Relaxed structures from a DFT study of Nb on Ge's site in Ge (Fd-3m)

They can include metastable forms and reference structures, such as a clean host or a free molecule. Learned potentials proposed many of the starting structures, and made any amorphous part.

A periodic cell (Ge127Nb, atomic moments summing to 0.6 μB), relaxed in r2SCAN:
128
Lattice="11.353 -11.353 0 11.353 0 11.353 0 -11.353 11.353" pbc="T T T"
Ge 10.761 -9.309 2.026
Ge 2.046 -0.584 2.017
Nb 10.78 -11.921 2.054
Ge 7.835 -6.373 2.135
Ge 4.978 -3.517 2.136
Ge 6.388 -7.779 3.536
Ge 3.57 -4.961 3.538
Ge 12.123 -13.565 3.613
Ge 9.134 -10.585 3.622
Ge 10.618 -12.085 5.027
Ge 13.484 -9.222 4.952
Ge 4.974 -6.376 4.984
Ge 10.655 -6.361 4.977
Ge 7.825 -3.527 4.992
Ge 4.992 -0.696 4.976
Ge 7.754 -9.137 5.061
Ge 2.21 -3.592 5.06
Ge 12.054 -16.337 6.412
Ge 9.194 -13.513 6.415
Ge 14.945 -13.451 6.429
Ge 6.368 -10.651 6.412
Ge 12.073 -10.633 6.39
Ge 3.552 -7.799 6.395
Ge 9.254 -7.76 6.429
Ge 6.4 -4.953 6.399
Ge 10.645 -14.909 7.825
Ge 7.798 -12.061 7.824
Ge 13.484 -12.055 7.821
Ge 4.951 -9.22 7.831
Ge 10.651 -9.221 7.819
Ge 16.329 -9.216 7.811
Ge 2.132 -6.402 7.832
Ge 7.804 -6.361 7.842
Ge 13.49 -6.377 7.811
Ge 4.99 -3.549 7.84
Ge 10.681 -3.473 7.863
Ge 7.879 -0.672 7.862
Ge 9.22 -16.335 9.239
Ge 14.905 -16.326 9.241
Ge 6.372 -13.485 9.238
Ge 12.066 -13.479 9.237
Ge 17.766 -13.454 9.234
Ge 3.504 -10.608 9.248
Ge 9.226 -10.639 9.236
Ge 14.909 -10.631 9.238
Ge 6.379 -7.8 9.241
Ge 12.074 -7.796 9.237
Ge 9.251 -4.937 9.237
Ge 12.098 -19.203 9.252
Ge 10.661 -17.756 10.629
Ge 7.807 -14.899 10.643
Ge 16.327 -12.058 10.649
Ge 4.95 -12.045 10.627
Ge 7.8 -9.224 10.65
Ge 19.197 -9.215 10.64
Ge 10.648 -6.378 10.649
Ge 16.328 -6.378 10.644
Ge 13.492 -3.51 10.64
Ge 13.481 -14.905 10.65
Ge 10.643 -12.062 10.651
Ge 1.845 -9.514 10.734
Ge 13.489 -9.216 10.652
Ge 4.903 -6.449 10.671
Ge 7.786 -3.562 10.653
Ge 20.651 -13.411 11.923
Ge 14.764 -19.293 11.992
Ge 9.263 -19.175 12.088
Ge 17.707 -16.351 12.067
Ge 6.39 -16.315 12.071
Ge 12.062 -16.335 12.068
Ge 9.223 -13.482 12.073
Ge 14.905 -13.481 12.066
Ge 3.53 -13.442 12.087
Ge 6.369 -10.643 12.068
Ge 12.066 -10.638 12.07
Ge 17.758 -10.627 12.055
Ge 9.224 -7.8 12.065
Ge 14.912 -7.795 12.071
Ge 12.081 -4.951 12.054
Ge 13.478 -17.782 13.458
Ge 10.655 -14.898 13.477
Ge 16.304 -14.919 13.481
Ge 13.486 -12.061 13.481
Ge 19.122 -12.066 13.502
Ge 7.807 -12.049 13.477
Ge 4.923 -9.225 13.459
Ge 10.643 -9.218 13.481
Ge 16.331 -9.222 13.482
Ge 7.787 -6.4 13.481
Ge 13.485 -6.376 13.483
Ge 10.64 -3.583 13.496
Ge 14.884 -22.022 14.894
Ge 12.036 -19.175 14.895
Ge 17.709 -19.174 14.893
Ge 14.883 -16.35 14.892
Ge 9.235 -16.299 14.919
Ge 20.553 -16.332 14.908
Ge 6.407 -13.47 14.919
Ge 12.064 -13.477 14.908
Ge 17.726 -13.506 14.909
Ge 9.228 -10.639 14.908
Ge 14.903 -10.633 14.901
Ge 12.072 -7.803 14.901
Ge 16.309 -17.749 16.317
Ge 13.486 -14.907 16.308
Ge 19.139 -14.92 16.327
Ge 16.322 -12.056 16.309
Ge 10.655 -12.05 16.324
Ge 7.798 -9.218 16.309
Ge 13.486 -9.219 16.326
Ge 10.649 -6.382 16.309
Ge 14.894 -19.165 17.749
Ge 20.572 -19.149 17.723
Ge 14.91 -13.488 17.723
Ge 17.772 -21.989 17.776
Ge 12.07 -16.287 17.776
Ge 17.723 -16.336 17.752
Ge 9.246 -13.46 17.769
Ge 12.07 -10.635 17.755
Ge 13.521 -12.062 19.139
Ge 10.645 -9.185 19.141
Ge 19.157 -17.744 19.155
Ge 16.316 -14.901 19.155
Ge 17.75 -19.16 20.595
Ge 14.9 -16.309 20.594
Ge 20.701 -21.974 20.653
Ge 12.087 -13.359 20.654
Ge 11.14 -11.568 22.14

A periodic cell (Ge127Nb, charge +1), relaxed in r2SCAN:
128
Lattice="11.353 -11.353 0 11.353 0 11.353 0 -11.353 11.353" pbc="T T T"
Nb 10.77 -11.933 1.981
Ge 10.744 -9.311 2.042
Ge 2.037 -0.607 2.037
Ge 7.836 -6.371 2.124
Ge 4.98 -3.515 2.125
Ge 6.382 -7.779 3.51
Ge 3.572 -4.969 3.51
Ge 12.058 -13.576 3.628
Ge 9.134 -10.641 3.629
Ge 10.61 -12.095 5.05
Ge 13.48 -9.226 4.967
Ge 7.757 -9.138 5.023
Ge 4.978 -6.374 4.967
Ge 10.649 -6.355 4.99
Ge 2.211 -3.593 5.021
Ge 7.822 -3.529 4.98
Ge 4.995 -0.703 4.989
Ge 12.045 -16.323 6.382
Ge 9.175 -13.53 6.425
Ge 14.929 -13.456 6.416
Ge 6.382 -10.658 6.382
Ge 12.068 -10.637 6.396
Ge 3.553 -7.798 6.366
Ge 9.248 -7.774 6.417
Ge 6.4 -4.952 6.385
Ge 10.643 -14.917 7.824
Ge 7.789 -12.061 7.823
Ge 13.478 -12.063 7.825
Ge 4.978 -9.205 7.789
Ge 10.642 -9.227 7.824
Ge 16.328 -9.221 7.816
Ge 2.146 -6.372 7.788
Ge 7.803 -6.361 7.828
Ge 13.485 -6.378 7.814
Ge 4.991 -3.547 7.827
Ge 10.681 -3.447 7.868
Ge 7.903 -0.67 7.868
Ge 12.07 -19.159 9.169
Ge 9.213 -16.342 9.227
Ge 14.905 -16.323 9.228
Ge 6.362 -13.49 9.226
Ge 12.058 -13.487 9.232
Ge 17.764 -13.438 9.219
Ge 3.542 -10.631 9.171
Ge 9.218 -10.645 9.232
Ge 14.906 -10.637 9.231
Ge 6.381 -7.799 9.228
Ge 12.067 -7.797 9.229
Ge 9.267 -4.94 9.219
Ge 10.657 -17.761 10.623
Ge 7.805 -14.899 10.633
Ge 13.479 -14.911 10.645
Ge 10.641 -12.064 10.647
Ge 4.943 -12.047 10.623
Ge 1.856 -9.489 10.551
Ge 7.793 -9.227 10.646
Ge 13.483 -9.22 10.646
Ge 19.2 -9.226 10.637
Ge 16.327 -6.377 10.643
Ge 7.773 -3.579 10.613
Ge 13.478 -3.504 10.637
Ge 16.321 -12.063 10.653
Ge 4.875 -6.476 10.654
Ge 10.643 -6.385 10.653
Ge 14.715 -19.342 12.001
Ge 20.584 -13.478 12.023
Ge 17.758 -10.636 12.05
Ge 9.257 -19.181 12.078
Ge 17.691 -16.367 12.067
Ge 6.392 -16.311 12.059
Ge 12.053 -16.337 12.053
Ge 9.22 -13.486 12.057
Ge 14.896 -13.486 12.058
Ge 3.524 -13.448 12.076
Ge 6.367 -10.652 12.054
Ge 12.063 -10.641 12.057
Ge 9.217 -7.809 12.057
Ge 14.908 -7.797 12.054
Ge 12.068 -4.948 12.051
Ge 13.442 -17.806 13.452
Ge 10.648 -14.902 13.471
Ge 16.285 -14.935 13.475
Ge 7.804 -12.058 13.47
Ge 13.48 -12.065 13.475
Ge 19.084 -12.104 13.525
Ge 4.9 -9.262 13.453
Ge 10.641 -9.225 13.474
Ge 16.322 -9.228 13.472
Ge 7.771 -6.42 13.476
Ge 13.478 -6.384 13.472
Ge 10.599 -3.625 13.525
Ge 14.87 -22.036 14.911
Ge 12.021 -19.186 14.912
Ge 17.682 -19.192 14.875
Ge 14.865 -16.376 14.872
Ge 20.518 -16.366 14.932
Ge 9.234 -16.303 14.909
Ge 6.401 -13.469 14.909
Ge 12.06 -13.482 14.891
Ge 17.694 -13.539 14.928
Ge 9.223 -10.644 14.89
Ge 14.901 -10.642 14.887
Ge 12.063 -7.804 14.887
Ge 16.299 -17.759 16.31
Ge 13.477 -14.922 16.291
Ge 19.121 -14.937 16.345
Ge 10.653 -12.052 16.311
Ge 16.313 -12.062 16.308
Ge 7.785 -9.229 16.292
Ge 13.486 -9.22 16.305
Ge 10.643 -6.394 16.309
Ge 14.894 -19.165 17.748
Ge 20.549 -19.152 17.697
Ge 14.907 -13.51 17.693
Ge 12.071 -10.633 17.726
Ge 17.778 -21.988 17.779
Ge 17.705 -16.352 17.753
Ge 12.069 -16.278 17.78
Ge 9.245 -13.459 17.751
Ge 13.528 -12.073 19.096
Ge 10.632 -9.181 19.098
Ge 19.152 -17.754 19.153
Ge 16.304 -14.907 19.153
Ge 17.748 -19.164 20.592
Ge 14.891 -16.308 20.591
Ge 12.102 -13.317 20.647
Ge 20.738 -21.958 20.65
Ge 11.255 -11.452 22.133

A periodic cell (Ge127Nb, charge -1, atomic moments summing to 1.3 μB), relaxed in r2SCAN:
128
Lattice="11.353 -11.353 0 11.353 0 11.353 0 -11.353 11.353" pbc="T T T"
Nb 10.758 -11.971 2
Ge 10.791 -9.332 2.013
Ge 2.037 -0.536 1.966
Ge 7.836 -6.394 2.134
Ge 4.967 -3.525 2.132
Ge 6.386 -7.792 3.548
Ge 3.566 -4.969 3.547
Ge 12.155 -13.524 3.603
Ge 9.182 -10.551 3.609
Ge 10.639 -12.067 5.013
Ge 7.755 -9.187 5.043
Ge 13.496 -9.222 4.96
Ge 4.973 -6.384 4.986
Ge 10.659 -6.389 4.978
Ge 2.171 -3.595 5.034
Ge 7.819 -3.541 4.989
Ge 4.97 -0.696 4.975
Ge 12.064 -16.349 6.422
Ge 9.213 -13.497 6.407
Ge 14.921 -13.468 6.409
Ge 6.361 -10.65 6.425
Ge 12.078 -10.63 6.388
Ge 3.553 -7.807 6.401
Ge 9.239 -7.79 6.412
Ge 6.396 -4.96 6.403
Ge 10.645 -14.914 7.825
Ge 7.801 -12.068 7.827
Ge 13.483 -12.06 7.821
Ge 4.952 -9.228 7.845
Ge 10.65 -9.229 7.823
Ge 16.334 -9.219 7.821
Ge 2.133 -6.41 7.845
Ge 7.812 -6.38 7.833
Ge 13.493 -6.383 7.82
Ge 4.977 -3.545 7.831
Ge 10.678 -3.5 7.851
Ge 7.862 -0.684 7.851
Ge 9.235 -16.341 9.246
Ge 14.909 -16.328 9.244
Ge 6.382 -13.484 9.247
Ge 12.067 -13.486 9.235
Ge 17.75 -13.455 9.228
Ge 9.225 -10.646 9.238
Ge 14.909 -10.639 9.234
Ge 6.382 -7.801 9.243
Ge 12.069 -7.802 9.236
Ge 9.254 -4.958 9.229
Ge 12.127 -19.223 9.279
Ge 3.498 -10.595 9.271
Ge 10.667 -17.775 10.644
Ge 4.949 -12.054 10.639
Ge 7.774 -3.582 10.625
Ge 13.499 -3.511 10.649
Ge 7.809 -14.913 10.653
Ge 13.485 -14.908 10.661
Ge 10.649 -12.066 10.658
Ge 16.328 -12.056 10.665
Ge 7.803 -9.228 10.66
Ge 13.489 -9.223 10.659
Ge 19.207 -9.219 10.651
Ge 4.914 -6.445 10.68
Ge 10.654 -6.384 10.664
Ge 16.334 -6.382 10.653
Ge 1.857 -9.524 10.79
Ge 11.028 -0.342 10.775
Ge 14.778 -19.29 12.012
Ge 20.573 -13.491 11.994
Ge 9.276 -19.193 12.106
Ge 17.714 -16.351 12.083
Ge 6.392 -16.322 12.086
Ge 12.067 -16.342 12.071
Ge 9.223 -13.486 12.071
Ge 14.908 -13.484 12.075
Ge 3.526 -13.437 12.099
Ge 6.374 -10.649 12.07
Ge 12.066 -10.642 12.077
Ge 17.765 -10.627 12.06
Ge 9.227 -7.807 12.073
Ge 14.911 -7.799 12.071
Ge 12.084 -4.946 12.057
Ge 13.481 -17.788 13.478
Ge 10.652 -14.909 13.485
Ge 16.316 -14.914 13.502
Ge 7.805 -12.062 13.491
Ge 13.488 -12.065 13.496
Ge 19.133 -12.066 13.512
Ge 4.935 -9.231 13.478
Ge 10.648 -9.222 13.5
Ge 16.329 -9.228 13.488
Ge 7.802 -6.398 13.5
Ge 13.486 -6.379 13.486
Ge 10.645 -3.584 13.508
Ge 14.873 -22.028 14.878
Ge 12.036 -19.193 14.888
Ge 17.72 -19.177 14.896
Ge 14.887 -16.35 14.896
Ge 9.233 -16.318 14.918
Ge 20.57 -16.332 14.923
Ge 6.392 -13.48 14.92
Ge 12.063 -13.486 14.907
Ge 17.733 -13.494 14.924
Ge 9.225 -10.646 14.912
Ge 14.909 -10.641 14.91
Ge 12.075 -7.8 14.91
Ge 16.325 -17.744 16.326
Ge 13.487 -14.913 16.322
Ge 19.155 -14.912 16.338
Ge 10.656 -12.058 16.334
Ge 16.32 -12.068 16.336
Ge 7.802 -9.223 16.327
Ge 13.486 -9.228 16.334
Ge 10.648 -6.391 16.334
Ge 14.906 -19.161 17.745
Ge 20.584 -19.167 17.742
Ge 14.901 -13.492 17.739
Ge 17.759 -21.999 17.765
Ge 12.066 -16.307 17.764
Ge 17.738 -16.329 17.753
Ge 9.241 -13.473 17.762
Ge 12.071 -10.643 17.76
Ge 19.169 -17.746 19.165
Ge 16.326 -14.902 19.168
Ge 13.521 -12.059 19.164
Ge 10.661 -9.198 19.172
Ge 20.677 -21.999 20.638
Ge 17.759 -19.162 20.597
Ge 14.905 -16.311 20.594
Ge 12.074 -13.391 20.633

A periodic cell (Ge127Nb, charge -2, atomic moments summing to 2 μB), relaxed in r2SCAN:
128
Lattice="11.353 -11.353 0 11.353 0 11.353 0 -11.353 11.353" pbc="T T T"
Ge 7.843 -6.423 2.026
Ge 1.905 -0.486 2.048
Ge 4.912 -3.492 2.116
Ge 9.847 -8.427 2.927
Ge 12.127 -13.479 3.522
Ge 9.31 -10.82 3.463
Ge 6.451 -7.838 3.515
Ge 3.569 -4.978 3.546
Ge 7.848 -9.331 4.927
Ge 5.01 -6.419 4.935
Ge 10.75 -6.426 4.931
Ge 7.837 -3.59 4.936
Ge 10.686 -12.141 4.99
Ge 13.559 -9.265 4.991
Ge 2.14 -3.565 4.962
Ge 4.981 -0.719 4.963
Ge 9.26 -7.842 6.322
Ge 12.07 -16.32 6.387
Ge 9.211 -13.485 6.404
Ge 14.915 -13.497 6.378
Ge 6.353 -10.636 6.421
Ge 12.069 -10.65 6.38
Ge 3.57 -7.806 6.372
Ge 6.407 -4.987 6.369
Ge 10.638 -14.903 7.807
Ge 7.781 -12.066 7.821
Ge 13.491 -12.073 7.796
Ge 10.65 -9.231 7.804
Ge 16.322 -9.218 7.808
Ge 2.141 -6.395 7.789
Ge 7.842 -6.423 7.763
Ge 13.486 -6.363 7.82
Ge 4.983 -3.563 7.796
Ge 7.814 -0.721 7.789
Ge 4.913 -9.237 7.863
Ge 10.656 -3.493 7.863
Ge 12.129 -19.184 9.23
Ge 9.209 -16.302 9.224
Ge 14.912 -16.33 9.212
Ge 12.067 -13.485 9.22
Ge 17.75 -13.493 9.212
Ge 9.222 -10.647 9.222
Ge 14.903 -10.649 9.22
Ge 6.403 -7.809 9.203
Ge 12.067 -7.803 9.222
Ge 9.228 -4.983 9.203
Ge 6.351 -13.457 9.251
Ge 3.435 -10.573 9.34
Ge 10.685 -17.718 10.569
Ge 7.78 -14.888 10.647
Ge 13.489 -14.91 10.638
Ge 10.644 -12.068 10.644
Ge 16.329 -12.072 10.637
Ge 19.137 -9.266 10.569
Ge 7.802 -9.231 10.649
Ge 13.487 -9.226 10.645
Ge 4.988 -6.394 10.63
Ge 10.651 -6.383 10.648
Ge 16.308 -6.361 10.646
Ge 7.813 -3.57 10.631
Ge 4.908 -12.042 10.67
Ge 13.461 -3.489 10.669
Ge 1.906 -9.303 10.874
Ge 10.722 -0.487 10.874
Ge 9.301 -19.234 11.891
Ge 14.899 -19.181 11.998
Ge 20.6 -13.481 11.997
Ge 6.352 -16.285 12.073
Ge 12.07 -16.328 12.057
Ge 17.74 -16.323 12.056
Ge 9.223 -13.487 12.064
Ge 14.905 -13.486 12.059
Ge 3.435 -13.369 12.132
Ge 17.747 -10.653 12.056
Ge 6.368 -10.639 12.07
Ge 12.063 -10.645 12.064
Ge 9.224 -7.804 12.06
Ge 14.908 -7.805 12.063
Ge 12.058 -4.949 12.07
Nb 11.42 -21.355 12.707
Ge 13.562 -17.719 13.443
Ge 19.139 -12.143 13.442
Ge 10.649 -14.911 13.482
Ge 16.324 -14.904 13.489
Ge 7.799 -12.065 13.48
Ge 13.486 -12.067 13.485
Ge 4.942 -9.219 13.489
Ge 10.643 -9.224 13.489
Ge 16.33 -9.232 13.481
Ge 7.804 -6.386 13.489
Ge 13.485 -6.382 13.478
Ge 10.638 -3.524 13.489
Ge 12.238 -19.239 14.82
Ge 14.897 -22.059 14.875
Ge 17.731 -19.163 14.898
Ge 9.257 -16.384 14.871
Ge 14.902 -16.3 14.915
Ge 20.582 -16.312 14.898
Ge 6.395 -13.501 14.901
Ge 12.063 -13.485 14.904
Ge 17.721 -13.483 14.915
Ge 9.218 -10.647 14.904
Ge 14.905 -10.645 14.905
Ge 12.066 -7.8 14.902
Ge 16.324 -17.733 16.324
Ge 19.154 -14.903 16.326
Ge 10.646 -12.061 16.327
Ge 16.307 -12.063 16.35
Ge 7.803 -9.22 16.328
Ge 13.481 -9.227 16.326
Ge 10.64 -6.384 16.327
Ge 13.482 -14.887 16.35
Ge 17.738 -22.002 17.741
Ge 9.226 -13.503 17.726
Ge 20.583 -19.163 17.75
Ge 14.907 -19.143 17.755
Ge 12.056 -16.285 17.775
Ge 17.729 -16.308 17.75
Ge 14.873 -13.453 17.776
Ge 12.056 -10.637 17.756
Ge 19.155 -17.735 19.158
Ge 16.306 -14.887 19.174
Ge 13.457 -12.039 19.223
Ge 10.641 -9.221 19.188
Ge 20.603 -22.062 20.583
Ge 17.722 -19.142 20.576
Ge 14.875 -16.285 20.603
Ge 11.992 -13.369 20.693

A periodic cell (Ge127Nb, atomic moments summing to 0.6 μB), relaxed in r2SCAN:
128
Lattice="11.353 -11.353 0 11.353 0 11.353 0 -11.353 11.353" pbc="T T T"
Nb 10.733 -11.936 2.021
Ge 10.777 -9.325 2.024
Ge 2.035 -0.547 1.996
Ge 7.838 -6.375 2.13
Ge 4.972 -3.513 2.13
Ge 6.383 -7.771 3.53
Ge 3.567 -4.957 3.536
Ge 12.135 -13.534 3.591
Ge 9.144 -10.594 3.64
Ge 10.623 -12.082 5.026
Ge 13.491 -9.218 4.961
Ge 7.753 -9.137 5.044
Ge 4.975 -6.368 4.982
Ge 10.659 -6.367 4.98
Ge 2.185 -3.583 5.038
Ge 7.82 -3.53 4.986
Ge 4.982 -0.694 4.978
Ge 12.055 -16.334 6.408
Ge 9.201 -13.515 6.415
Ge 14.928 -13.455 6.413
Ge 6.375 -10.654 6.404
Ge 12.075 -10.634 6.386
Ge 3.555 -7.796 6.389
Ge 9.254 -7.769 6.422
Ge 6.401 -4.95 6.4
Ge 10.645 -14.914 7.831
Ge 7.802 -12.063 7.825
Ge 13.482 -12.058 7.823
Ge 4.965 -9.215 7.82
Ge 10.652 -9.228 7.822
Ge 16.333 -9.217 7.817
Ge 2.137 -6.391 7.825
Ge 7.809 -6.364 7.838
Ge 13.491 -6.375 7.816
Ge 4.982 -3.541 7.831
Ge 10.681 -3.471 7.86
Ge 7.881 -0.673 7.858
Ge 12.102 -19.191 9.238
Ge 9.223 -16.336 9.243
Ge 14.907 -16.321 9.238
Ge 6.374 -13.483 9.237
Ge 12.063 -13.48 9.237
Ge 17.757 -13.441 9.221
Ge 3.52 -10.609 9.232
Ge 9.226 -10.641 9.236
Ge 14.908 -10.633 9.233
Ge 6.384 -7.8 9.238
Ge 12.071 -7.796 9.231
Ge 9.261 -4.939 9.23
Ge 10.663 -17.761 10.639
Ge 7.811 -14.896 10.649
Ge 4.947 -12.048 10.636
Ge 19.205 -9.217 10.646
Ge 7.775 -3.564 10.622
Ge 13.493 -3.505 10.643
Ge 13.482 -14.904 10.654
Ge 10.645 -12.061 10.659
Ge 16.327 -12.054 10.659
Ge 1.864 -9.498 10.693
Ge 7.803 -9.225 10.655
Ge 13.488 -9.217 10.654
Ge 4.904 -6.45 10.666
Ge 10.652 -6.38 10.657
Ge 16.332 -6.377 10.651
Ge 14.762 -19.299 12.009
Ge 20.611 -13.459 11.985
Ge 9.27 -19.183 12.096
Ge 6.393 -16.309 12.073
Ge 12.062 -16.333 12.066
Ge 17.71 -16.348 12.075
Ge 9.224 -13.479 12.075
Ge 14.901 -13.478 12.066
Ge 3.519 -13.435 12.093
Ge 6.37 -10.642 12.064
Ge 12.068 -10.637 12.07
Ge 17.766 -10.628 12.058
Ge 9.227 -7.803 12.066
Ge 14.911 -7.795 12.066
Ge 12.084 -4.947 12.054
Ge 13.471 -17.784 13.467
Ge 10.655 -14.899 13.485
Ge 16.3 -14.919 13.486
Ge 13.485 -12.061 13.49
Ge 19.114 -12.077 13.527
Ge 7.804 -12.05 13.485
Ge 4.927 -9.231 13.47
Ge 10.645 -9.222 13.489
Ge 16.33 -9.223 13.483
Ge 7.795 -6.399 13.487
Ge 13.486 -6.377 13.485
Ge 10.639 -3.595 13.511
Ge 14.876 -22.019 14.889
Ge 12.036 -19.182 14.893
Ge 17.711 -19.171 14.888
Ge 14.882 -16.354 14.889
Ge 9.234 -16.304 14.916
Ge 20.558 -16.337 14.92
Ge 6.398 -13.47 14.914
Ge 12.065 -13.478 14.909
Ge 17.716 -13.514 14.921
Ge 9.226 -10.64 14.907
Ge 14.904 -10.633 14.899
Ge 12.07 -7.8 14.899
Ge 16.313 -17.747 16.322
Ge 13.488 -14.911 16.313
Ge 19.143 -14.921 16.337
Ge 16.319 -12.059 16.318
Ge 10.656 -12.049 16.329
Ge 7.797 -9.217 16.313
Ge 13.488 -9.217 16.325
Ge 10.65 -6.387 16.322
Ge 14.9 -19.16 17.749
Ge 20.571 -19.152 17.724
Ge 14.908 -13.489 17.724
Ge 12.073 -10.632 17.749
Ge 17.769 -21.99 17.768
Ge 12.069 -16.288 17.771
Ge 17.726 -16.336 17.753
Ge 9.243 -13.463 17.758
Ge 13.521 -12.06 19.142
Ge 10.649 -9.184 19.143
Ge 19.162 -17.746 19.163
Ge 16.319 -14.9 19.161
Ge 20.705 -21.977 20.645
Ge 17.754 -19.16 20.595
Ge 14.902 -16.307 20.593
Ge 12.081 -13.354 20.649
Ge 11.136 -11.567 22.144

A periodic cell (Ge53Nb, net moment 1 μB), relaxed in HSE06:
54
Lattice="8.5147 -8.5147 0 8.5147 0 8.5147 0 -8.5147 8.5147" pbc="T T T"
Ge 7.917 -6.444 2.023
Ge 2.07 -0.59 2.013
Nb 7.97 -9.053 2.058
Ge 5.011 -3.502 2.123
Ge 3.569 -4.941 3.497
Ge 9.309 -10.731 3.577
Ge 6.295 -7.715 3.588
Ge 10.652 -6.378 4.932
Ge 7.784 -9.24 4.986
Ge 7.847 -3.466 5
Ge 5.05 -0.666 4.999
Ge 4.907 -6.287 5.062
Ge 2.22 -3.599 5.058
Ge 9.238 -13.538 6.393
Ge 6.351 -10.68 6.367
Ge 12.126 -10.601 6.407
Ge 3.49 -7.793 6.388
Ge 9.24 -7.79 6.367
Ge 6.426 -4.901 6.41
Ge 7.826 -12.067 7.761
Ge 4.962 -9.204 7.758
Ge 10.651 -9.215 7.793
Ge 7.812 -6.379 7.792
Ge 13.529 -6.362 7.77
Ge 10.668 -3.506 7.769
Ge 1.822 -6.698 7.884
Ge 4.908 -3.601 7.857
Ge 15.022 -10.525 8.957
Ge 11.909 -13.635 9.116
Ge 6.424 -13.479 9.228
Ge 3.547 -10.606 9.226
Ge 9.228 -10.648 9.204
Ge 6.379 -7.802 9.203
Ge 12.095 -7.775 9.189
Ge 9.256 -4.939 9.187
Ge 10.629 -12.118 10.58
Ge 7.821 -9.207 10.605
Ge 13.488 -9.216 10.612
Ge 4.913 -6.399 10.582
Ge 10.655 -6.376 10.613
Ge 7.81 -3.541 10.599
Ge 14.865 -13.477 11.984
Ge 12.065 -10.682 11.986
Ge 9.236 -7.792 12.04
Ge 12.07 -16.349 12.066
Ge 9.196 -13.475 12.068
Ge 6.425 -10.605 12.075
Ge 13.465 -12.08 13.424
Ge 10.687 -9.23 13.404
Ge 7.802 -6.338 13.405
Ge 12.065 -13.482 14.891
Ge 15.036 -16.285 14.953
Ge 9.259 -10.512 14.956
Ge 8.312 -8.721 16.441

A periodic cell (Ge53Nb, charge -1, net moment 2 μB), relaxed in HSE06:
54
Lattice="8.5147 -8.5147 0 8.5147 0 8.5147 0 -8.5147 8.5147" pbc="T T T"
Ge 7.96 -6.439 1.935
Ge 2.073 -0.653 2.016
Nb 7.97 -9.112 2.071
Ge 5.006 -3.535 2.13
Ge 6.347 -7.592 3.527
Ge 3.587 -4.978 3.541
Ge 9.384 -10.746 3.617
Ge 7.825 -9.237 4.934
Ge 10.648 -6.378 4.908
Ge 7.84 -3.499 4.981
Ge 5.029 -0.671 4.986
Ge 4.904 -6.37 5.093
Ge 2.226 -3.652 5.104
Ge 6.365 -10.629 6.342
Ge 9.222 -13.558 6.445
Ge 12.125 -10.612 6.416
Ge 9.233 -7.783 6.359
Ge 6.402 -4.915 6.404
Ge 3.429 -7.778 6.465
Ge 13.525 -6.35 7.75
Ge 7.804 -12.041 7.752
Ge 4.948 -9.206 7.766
Ge 10.65 -9.206 7.789
Ge 7.809 -6.372 7.794
Ge 10.668 -3.514 7.757
Ge 4.914 -3.602 7.87
Ge 1.742 -6.71 8.005
Ge 15.004 -10.508 8.924
Ge 11.905 -13.619 9.124
Ge 6.425 -13.478 9.219
Ge 3.556 -10.637 9.233
Ge 9.229 -10.642 9.206
Ge 6.374 -7.798 9.208
Ge 12.09 -7.752 9.182
Ge 9.248 -4.925 9.197
Ge 10.652 -12.087 10.599
Ge 7.816 -9.206 10.613
Ge 13.528 -9.167 10.583
Ge 4.917 -6.382 10.591
Ge 10.651 -6.364 10.62
Ge 7.836 -3.492 10.614
Ge 12.059 -16.36 12.042
Ge 9.191 -13.48 12.033
Ge 14.886 -13.454 11.978
Ge 12.095 -10.626 11.972
Ge 6.415 -10.618 12.074
Ge 9.237 -7.79 12.051
Ge 13.478 -12.049 13.412
Ge 10.693 -9.223 13.424
Ge 7.799 -6.334 13.418
Ge 15.015 -16.302 14.941
Ge 12.068 -13.473 14.859
Ge 9.243 -10.546 14.928
Ge 8.262 -8.793 16.421

A periodic cell (Ge53Nb, charge -2, net moment 3 μB), relaxed in HSE06:
54
Lattice="8.5147 -8.5147 0 8.5147 0 8.5147 0 -8.5147 8.5147" pbc="T T T"
Ge 4.948 -3.544 1.983
Ge 1.896 -0.481 1.986
Ge 6.943 -5.529 2.947
Ge 6.483 -7.962 3.427
Ge 9.314 -10.665 3.474
Ge 3.611 -5.011 3.491
Ge 7.864 -9.316 4.922
Ge 4.978 -6.503 4.929
Ge 10.73 -6.447 4.927
Ge 2.157 -3.61 4.891
Ge 7.913 -3.558 4.948
Ge 5.019 -0.748 4.886
Ge 12.089 -10.678 6.311
Ge 9.233 -7.82 6.337
Ge 6.409 -5.001 6.311
Ge 9.285 -13.512 6.365
Ge 6.359 -10.623 6.355
Ge 3.45 -7.753 6.457
Ge 7.836 -12.042 7.694
Ge 10.661 -9.252 7.736
Ge 13.456 -6.43 7.685
Ge 4.989 -3.583 7.734
Ge 4.914 -9.214 7.774
Ge 7.81 -6.403 7.763
Ge 10.624 -3.505 7.779
Ge 1.877 -6.519 7.981
Ge 7.931 -0.458 7.981
Ge 6.434 -13.543 9.035
Ge 12.038 -13.522 9.096
Ge 14.939 -10.634 9.086
Ge 9.225 -10.648 9.186
Ge 3.424 -10.53 9.238
Ge 6.37 -7.81 9.194
Ge 12.063 -7.817 9.181
Ge 9.22 -4.965 9.192
Nb 8.534 -15.641 9.9
Ge 13.479 -9.291 10.55
Ge 10.697 -12.059 10.56
Ge 7.801 -9.229 10.606
Ge 4.933 -6.381 10.59
Ge 10.639 -6.397 10.601
Ge 7.796 -3.523 10.588
Ge 12.076 -16.411 11.993
Ge 9.37 -13.569 11.964
Ge 14.901 -13.486 12.004
Ge 6.419 -10.725 12.006
Ge 12.047 -10.629 12.046
Ge 9.218 -7.807 12.05
Ge 13.481 -12.065 13.428
Ge 10.634 -9.219 13.485
Ge 7.789 -6.375 13.458
Ge 14.924 -16.39 14.87
Ge 12.041 -13.458 14.871
Ge 9.173 -10.546 14.982
